Relaxed structures: Cs2TaBr6

Films of Cs2TaBr6 with (0001) faces were cut to different thicknesses. Each has the bulk's composition, and bare surfaces. Indices refer to the conventional cell of the ordered crystal (P-3m1). The in-plane lattice was held at the bulk's, and all atoms relaxed.

Cs2TaBr6 (P-3m1), relaxed in r2SCAN+SOC (our DFT code):
{"group": "P-3m1", "cell": {"a": 7.591, "c": 6.374}, "sites": [["Br", "6i", 0.1604, 0.3208, 0.2306], ["Cs", "2d", "1/3", "2/3", 0.7464], ["Ta", "1a", 0, 0, 0]]}

Cs2TaBr6 (P-3m1), relaxed in MS0 (VASP):
{"group": "P-3m1", "cell": {"a": 7.636, "c": 6.457}, "sites": [["Br", "6i", 0.1593, 0.3186, 0.2272], ["Cs", "2d", "1/3", "2/3", 0.7463], ["Ta", "1a", 0, 0, 0]]}

Cs2TaBr6 (P-3m1), relaxed in WC (SIESTA):
{"group": "P-3m1", "cell": {"a": 7.408, "c": 6.206}, "sites": [["Br", "6i", 0.1628, 0.3256, 0.2365], ["Cs", "2d", "1/3", "2/3", 0.7579], ["Ta", "1a", 0, 0, 0]]}

The (0001) surface of Cs2TaBr6 (P-3m1), 6.3 Å film, relaxed in r2SCAN (our DFT code):
9
Lattice="7.5805 0 0 -3.7903 6.5649 0 0 0 16.1107" pbc="T T F"
Br 1.815 1.048 6.566
Br 5.765 1.048 6.566
Cs 0 4.377 6.61
Br 3.79 4.469 6.566
Ta 0 0 8.055
Br 0 2.096 9.545
Cs 3.79 2.188 9.501
Br -1.975 5.517 9.545
Br 1.975 5.517 9.545

The (0001) surface of Cs2TaBr6 (P-3m1), 6.3 Å film, relaxed in PBEsol (GPAW):
9
Lattice="7.446 0 0 -3.723 6.4485 0 0 0 16.1107" pbc="T T F"
Br 1.806 1.043 6.573
Br 5.64 1.043 6.573
Cs 0 4.299 6.644
Br 3.723 4.363 6.573
Ta 0 0 8.055
Br 0 2.086 9.538
Cs 3.723 2.149 9.467
Br -1.917 5.406 9.538
Br 1.917 5.406 9.538

The (0001) surface of Cs2TaBr6 (P-3m1), 6.3 Å film, relaxed in r2SCAN+SOC (our DFT code):
9
Lattice="7.591 0 0 -3.7955 6.574 0 0 0 16.1107" pbc="T T F"
Br 1.815 1.048 6.563
Br 5.776 1.048 6.563
Cs 0 4.383 6.617
Br 3.795 4.478 6.563
Ta 0 0 8.055
Br 0 2.096 9.548
Cs 3.796 2.191 9.494
Br -1.98 5.526 9.548
Br 1.98 5.526 9.548

The (0001) surface of Cs2TaBr6 (P-3m1), 6.3 Å film, relaxed in MS0 (VASP):
9
Lattice="7.6364 0 0 -3.8182 6.6133 0 0 0 16.1107" pbc="T T F"
Br 1.813 1.047 6.565
Br 5.823 1.047 6.565
Cs 0 4.409 6.597
Br 3.818 4.52 6.565
Ta 0 0 8.055
Br 0 2.094 9.546
Cs 3.818 2.204 9.514
Br -2.005 5.566 9.546
Br 2.005 5.566 9.546

The (0001) surface of Cs2TaBr6 (P-3m1), 6.3 Å film, relaxed in WC (SIESTA):
9
Lattice="7.4078 0 0 -3.7039 6.4153 0 0 0 16.1107" pbc="T T F"
Br 1.803 1.041 6.571
Br 5.605 1.041 6.571
Br 3.704 4.333 6.571
Cs 0 4.277 6.671
Ta 0 0 8.055
Cs 3.704 2.138 9.44
Br 0 2.082 9.539
Br -1.901 5.374 9.539
Br 1.901 5.374 9.539

The (0001) surface of Cs2TaBr6 (P-3m1), 12.5 Å film, relaxed in r2SCAN (our DFT code):
18
Lattice="7.5805 0 0 -3.7903 6.5649 0 0 0 22.3749" pbc="T T F"
Br 1.819 1.05 6.517
Br 5.761 1.05 6.517
Cs 0 4.377 6.533
Br 3.79 4.464 6.517
Ta 0 0 7.989
Br 0 2.104 9.474
Br -1.968 5.513 9.474
Br 1.968 5.513 9.474
Cs 3.79 2.188 9.603
Cs 0 4.377 12.771
Br 1.822 1.052 12.9
Br 5.759 1.052 12.9
Br 3.79 4.461 12.9
Ta 0 0 14.386
Cs 3.79 2.188 15.842
Br 0 2.101 15.858
Br -1.971 5.515 15.858
Br 1.971 5.515 15.858

The (0001) surface of Cs2TaBr6 (P-3m1), 12.5 Å film, relaxed in PBEsol (GPAW):
18
Lattice="7.446 0 0 -3.723 6.4485 0 0 0 22.3749" pbc="T T F"
Br 1.81 1.045 6.572
Br 5.636 1.045 6.572
Cs 0 4.299 6.617
Br 3.723 4.358 6.572
Ta 0 0 8.039
Br 0 2.09 9.518
Br -1.913 5.403 9.518
Br 1.913 5.403 9.518
Cs 3.723 2.149 9.59
Cs 0 4.299 12.784
Br 1.81 1.045 12.857
Br 5.636 1.045 12.857
Br 3.723 4.358 12.857
Ta 0 0 14.336
Br 0 2.09 15.803
Cs 3.723 2.149 15.758
Br -1.913 5.403 15.803
Br 1.913 5.403 15.803

The (0001) surface of Cs2TaBr6 (P-3m1), 12.5 Å film, relaxed in r2SCAN+SOC (our DFT code):
18
Lattice="7.591 0 0 -3.7955 6.574 0 0 0 22.3749" pbc="T T F"
Br 1.819 1.05 6.513
Br 5.772 1.05 6.513
Cs 0 4.383 6.537
Br 3.795 4.473 6.513
Ta 0 0 7.987
Br 0 2.104 9.475
Br -1.973 5.522 9.475
Br 1.973 5.522 9.475
Cs 3.796 2.191 9.597
Cs 0 4.383 12.778
Br 1.822 1.052 12.9
Br 5.769 1.052 12.9
Br 3.795 4.47 12.9
Ta 0 0 14.388
Cs 3.796 2.191 15.838
Br 0 2.101 15.862
Br -1.976 5.524 15.862
Br 1.976 5.524 15.862

The (0001) surface of Cs2TaBr6 (P-3m1), 12.5 Å film, relaxed in MS0 (VASP):
18
Lattice="7.6364 0 0 -3.8182 6.6133 0 0 0 22.3749" pbc="T T F"
Br 1.817 1.049 6.458
Br 5.82 1.049 6.458
Cs 0 4.409 6.461
Br 3.818 4.515 6.458
Ta 0 0 7.931
Br 0 2.103 9.416
Br -1.997 5.562 9.416
Br 1.997 5.562 9.416
Cs 3.818 2.204 9.564
Cs 0 4.409 12.811
Br 1.821 1.051 12.959
Br 5.815 1.051 12.959
Br 3.818 4.51 12.959
Ta 0 0 14.444
Br 0 2.098 15.917
Cs 3.818 2.204 15.914
Br -2.001 5.564 15.917
Br 2.001 5.564 15.917

The (0001) surface of Cs2TaBr6 (P-3m1), 12.5 Å film, relaxed in WC (SIESTA):
18
Lattice="7.4078 0 0 -3.7039 6.4153 0 0 0 22.3749" pbc="T T F"
Br 1.805 1.042 6.611
Br 5.603 1.042 6.611
Br 3.704 4.331 6.611
Cs 0 4.277 6.684
Ta 0 0 8.086
Br 0 2.087 9.562
Cs 3.704 2.138 9.57
Br -1.897 5.372 9.562
Br 1.897 5.372 9.562
Br 1.807 1.043 12.812
Br 5.601 1.043 12.812
Cs 0 4.277 12.805
Br 3.704 4.329 12.812
Ta 0 0 14.289
Cs 3.704 2.138 15.691
Br 0 2.084 15.764
Br -1.899 5.373 15.764
Br 1.899 5.373 15.764

The (0001) surface of Cs2TaBr6 (P-3m1), 18.8 Å film, relaxed in r2SCAN (our DFT code):
27
Lattice="7.5805 0 0 -3.7903 6.5649 0 0 0 28.639" pbc="T T F"
Br 1.819 1.05 6.474
Br 5.761 1.05 6.474
Cs 0 4.377 6.495
Br 3.79 4.464 6.474
Ta 0 0 7.946
Br 0 2.103 9.431
Br -1.969 5.513 9.431
Br 1.969 5.513 9.431
Cs 3.79 2.188 9.56
Cs 0 4.377 12.706
Br 1.826 1.054 12.852
Br 5.754 1.054 12.852
Br 3.79 4.456 12.852
Ta 0 0 14.32
Br 0 2.109 15.787
Br -1.964 5.511 15.787
Br 1.964 5.511 15.787
Cs 3.79 2.188 15.933
Cs 0 4.377 19.079
Br 1.822 1.052 19.208
Br 5.759 1.052 19.208
Br 3.79 4.461 19.208
Ta 0 0 20.693
Cs 3.79 2.188 22.144
Br 0 2.101 22.165
Br -1.971 5.515 22.165
Br 1.971 5.515 22.165

The (0001) surface of Cs2TaBr6 (P-3m1), 18.8 Å film, relaxed in PBEsol (GPAW):
27
Lattice="7.446 0 0 -3.723 6.4485 0 0 0 28.639" pbc="T T F"
Br 1.81 1.045 6.562
Br 5.636 1.045 6.562
Cs 0 4.299 6.606
Br 3.723 4.358 6.562
Ta 0 0 8.028
Br 0 2.09 9.507
Br -1.913 5.403 9.507
Br 1.913 5.403 9.507
Cs 3.723 2.149 9.585
Cs 0 4.299 12.765
Br 1.814 1.047 12.855
Br 5.632 1.047 12.855
Br 3.723 4.354 12.855
Ta 0 0 14.32
Br 0 2.095 15.784
Br -1.909 5.401 15.784
Br 1.909 5.401 15.784
Cs 3.723 2.149 15.874
Br 1.81 1.045 19.132
Br 5.636 1.045 19.132
Cs 0 4.299 19.054
Br 3.723 4.358 19.132
Ta 0 0 20.611
Cs 3.723 2.149 22.033
Br 0 2.09 22.077
Br -1.913 5.403 22.077
Br 1.913 5.403 22.077

The (0001) surface of Cs2TaBr6 (P-3m1), 18.8 Å film, relaxed in r2SCAN+SOC (our DFT code):
27
Lattice="7.591 0 0 -3.7955 6.574 0 0 0 28.639" pbc="T T F"
Br 1.819 1.05 6.461
Br 5.772 1.05 6.461
Cs 0 4.383 6.488
Br 3.795 4.473 6.461
Ta 0 0 7.935
Br 0 2.104 9.423
Br -1.973 5.522 9.423
Br 1.973 5.522 9.423
Cs 3.796 2.191 9.55
Cs 0 4.383 12.709
Br 1.826 1.054 12.849
Br 5.765 1.054 12.849
Br 3.795 4.465 12.849
Ta 0 0 14.32
Br 0 2.109 15.79
Br -1.969 5.52 15.79
Br 1.969 5.52 15.79
Cs 3.796 2.191 15.93
Cs 0 4.383 19.089
Br 1.822 1.052 19.216
Br 5.769 1.052 19.216
Br 3.795 4.47 19.216
Ta 0 0 20.704
Br 0 2.101 22.178
Cs 3.796 2.191 22.151
Br -1.976 5.524 22.178
Br 1.976 5.524 22.178

The (0001) surface of Cs2TaBr6 (P-3m1), 18.8 Å film, relaxed in MS0 (VASP):
27
Lattice="7.6364 0 0 -3.8182 6.6133 0 0 0 28.639" pbc="T T F"
Br 1.817 1.049 6.388
Br 5.819 1.049 6.388
Cs 0 4.409 6.395
Br 3.818 4.515 6.388
Ta 0 0 7.859
Br 0 2.103 9.345
Br -1.997 5.562 9.345
Br 1.997 5.562 9.345
Cs 3.818 2.204 9.497
Cs 0 4.409 12.693
Br 1.825 1.054 12.853
Br 5.811 1.054 12.853
Br 3.818 4.506 12.853
Ta 0 0 14.32
Br 0 2.108 15.786
Br -1.993 5.559 15.786
Br 1.993 5.559 15.786
Cs 3.818 2.204 15.946
Cs 0 4.409 19.142
Br 1.821 1.051 19.294
Br 5.815 1.051 19.294
Br 3.818 4.51 19.294
Ta 0 0 20.78
Cs 3.818 2.204 22.244
Br 0 2.099 22.251
Br -2.001 5.564 22.251
Br 2.001 5.564 22.251

The (0001) surface of Cs2TaBr6 (P-3m1), 18.8 Å film, relaxed in WC (SIESTA):
27
Lattice="7.4078 0 0 -3.7039 6.4153 0 0 0 28.639" pbc="T T F"
Br 1.805 1.042 6.635
Br 5.602 1.042 6.635
Br 3.704 4.331 6.635
Cs 0 4.277 6.71
Ta 0 0 8.108
Br 0 2.086 9.586
Cs 3.704 2.138 9.602
Br -1.897 5.372 9.586
Br 1.897 5.372 9.586
Cs 0 4.277 12.819
Br 1.809 1.045 12.852
Br 5.599 1.045 12.852
Br 3.704 4.326 12.852
Ta 0 0 14.32
Br 0 2.089 15.787
Cs 3.704 2.138 15.82
Br -1.895 5.371 15.787
Br 1.895 5.371 15.787
Cs 0 4.277 19.037
Br 1.807 1.043 19.053
Br 5.601 1.043 19.053
Br 3.704 4.329 19.053
Ta 0 0 20.531
Cs 3.704 2.138 21.929
Br 0 2.085 22.004
Br -1.899 5.373 22.004
Br 1.899 5.373 22.004
